Relaxed structures: La4SiAs2Se

The amount of P in La4SiAs2Se was varied, by putting it in place of one Si atom in cells of 64 and 32 atoms. In each cell the atoms and the lattice relaxed.

La4SiAs2Se (P2/m), relaxed in PBEsol:
{"group": "P2/m", "cell": {"a": 7.477, "b": 4.3, "c": 7.478, "beta": 109.36}, "sites": [["As", "1e", 0.5, 0.5, 0], ["As", "1g", 0.5, 0, 0.5], ["La", "2m", 0.2542, 0, 0.7558], ["La", "2n", 0.2517, 0.5, 0.2487], ["Se", "1f", 0, 0.5, 0.5], ["Si", "1a", 0, 0, 0]]}

La4SiAs2Se (P2/m), relaxed in HSE06:
{"group": "P2/m", "cell": {"a": 7.566, "b": 4.353, "c": 7.571, "beta": 109.3}, "sites": [["As", "1e", 0.5, 0.5, 0], ["As", "1g", 0.5, 0, 0.5], ["La", "2m", 0.2546, 0, 0.7582], ["La", "2n", 0.251, 0.5, 0.2474], ["Se", "1f", 0, 0.5, 0.5], ["Si", "1a", 0, 0, 0]]}

P substituting for Si in La4SiAs2Se (P2/m), 12.5% P, relaxed in r2SCAN:
{"group": "C2/m", "cell": {"a": 17.546, "b": 17.496, "c": 12.367, "beta": 90.06}, "sites": [["As", "2c", 0, 0, 0.5], ["As", "2d", 0, 0.5, 0.5], ["As", "4e", 0.25, 0.25, 0], ["As", "4h", 0, 0.2499, 0.5], ["As", "4i", 0.2489, 0, 0], ["As", "8j", 0.1244, 0.1244, 0.2492], ["As", "8j", 0.1251, 0.3749, 0.2499], ["La", "4i", 0.0031, 0.5, 0.2483], ["La", "4i", 0.0035, 0, 0.2473], ["La", "4i", 0.2467, 0.5, 0.2519], ["La", "4i", 0.2471, 0, 0.2519], ["La", "8j", 0.003, 0.2503, 0.2486], ["La", "8j", 0.1232, 0.1245, 0.0021], ["La", "8j", 0.1246, 0.375, 0.0019], ["La", "8j", 0.1255, 0.1249, 0.4982], ["La", "8j", 0.1255, 0.375, 0.4982], ["La", "8j", 0.2468, 0.25, 0.2514], ["P", "2a", 0, 0, 0], ["Se", "8j", 0.1244, 0.1244, 0.7507], ["Se", "8j", 0.1251, 0.3749, 0.7501], ["Si", "2b", 0, 0.5, 0], ["Si", "4f", 0.25, 0.25, 0.5], ["Si", "4g", 0, 0.2492, 0], ["Si", "4i", 0.2499, 0, 0.4999]]}

P substituting for Si in La4SiAs2Se (P2/m), 12.5% P, relaxed in PBEsol:
{"group": "C2/m", "cell": {"a": 17.258, "b": 17.221, "c": 12.182, "beta": 90.02}, "sites": [["As", "2c", 0, 0, 0.5], ["As", "2d", 0, 0.5, 0.5], ["As", "4e", 0.25, 0.25, 0], ["As", "4h", 0, 0.25, 0.5], ["As", "4i", 0.2491, 0, 0.9999], ["As", "8j", 0.1245, 0.1246, 0.2494], ["As", "8j", 0.125, 0.375, 0.25], ["La", "4i", 0.0025, 0.5, 0.2492], ["La", "4i", 0.0027, 0, 0.2469], ["La", "4i", 0.2474, 0.5, 0.2512], ["La", "4i", 0.2477, 0, 0.251], ["La", "8j", 0.0024, 0.2503, 0.2495], ["La", "8j", 0.1232, 0.124, 0.0016], ["La", "8j", 0.125, 0.1249, 0.4985], ["La", "8j", 0.1251, 0.375, 0.4986], ["La", "8j", 0.1252, 0.3749, 0.0015], ["La", "8j", 0.2475, 0.25, 0.2504], ["P", "2a", 0, 0, 0], ["Se", "8j", 0.1246, 0.1246, 0.7505], ["Se", "8j", 0.1251, 0.375, 0.7501], ["Si", "2b", 0, 0.5, 0], ["Si", "4f", 0.25, 0.25, 0.5], ["Si", "4g", 0, 0.2497, 0], ["Si", "4i", 0.2499, 0, 0.4998]]}

P substituting for Si in La4SiAs2Se (P2/m), 25% P, relaxed in r2SCAN:
{"group": "C2/m", "cell": {"a": 15.135, "b": 17.492, "c": 8.76, "beta": 125.29}, "sites": [["As", "2c", 0, 0, 0.5], ["As", "2d", 0, 0.5, 0.5], ["As", "4h", 0, 0.249, 0.5], ["As", "8j", 0.2493, 0.1245, 0.0007], ["La", "4i", 0.2475, 0, 0.2407], ["La", "4i", 0.2477, 0.5, 0.2417], ["La", "8j", 0.0018, 0.3749, 0.7527], ["La", "8j", 0.0021, 0.1244, 0.7555], ["La", "8j", 0.2488, 0.2503, 0.2427], ["P", "2a", 0, 0, 0], ["Se", "8j", 0.2493, 0.1245, 0.498], ["Si", "2b", 0, 0.5, 0], ["Si", "4g", 0, 0.2494, 0]]}

P substituting for Si in La4SiAs2Se (P2/m), 25% P, relaxed in PBEsol:
{"group": "C2/m", "cell": {"a": 14.91, "b": 17.209, "c": 8.62, "beta": 125.28}, "sites": [["As", "2c", 0, 0, 0.5], ["As", "2d", 0, 0.5, 0.5], ["As", "4h", 0, 0.249, 0.5], ["As", "8j", 0.2494, 0.1247, 0.0006], ["La", "4i", 0.247, 0, 0.2417], ["La", "4i", 0.2486, 0.5, 0.2438], ["La", "8j", 0.0015, 0.3748, 0.7508], ["La", "8j", 0.0017, 0.1238, 0.7551], ["La", "8j", 0.2498, 0.2504, 0.245], ["P", "2a", 0, 0, 0], ["Se", "8j", 0.2495, 0.1246, 0.4984], ["Si", "2b", 0, 0.5, 0], ["Si", "4g", 0, 0.2498, 0]]}

P substituting for Si in La4SiAs2Se (P2/m), 25% P, relaxed in HSE06:
{"group": "C2/m", "cell": {"a": 15.08, "b": 17.426, "c": 8.727, "beta": 125.29}, "sites": [["As", "2c", 0, 0, 0.5], ["As", "2d", 0, 0.5, 0.5], ["As", "4h", 0, 0.249, 0.5], ["As", "8j", 0.2494, 0.1246, 0.0007], ["La", "4i", 0.2474, 0, 0.2406], ["La", "4i", 0.2476, 0.5, 0.2417], ["La", "8j", 0.0018, 0.3749, 0.7528], ["La", "8j", 0.0021, 0.1244, 0.7556], ["La", "8j", 0.2487, 0.2502, 0.2427], ["P", "2a", 0, 0, 0], ["Se", "8j", 0.2493, 0.1245, 0.4979], ["Si", "2b", 0, 0.5, 0], ["Si", "4g", 0, 0.2494, 0]]}
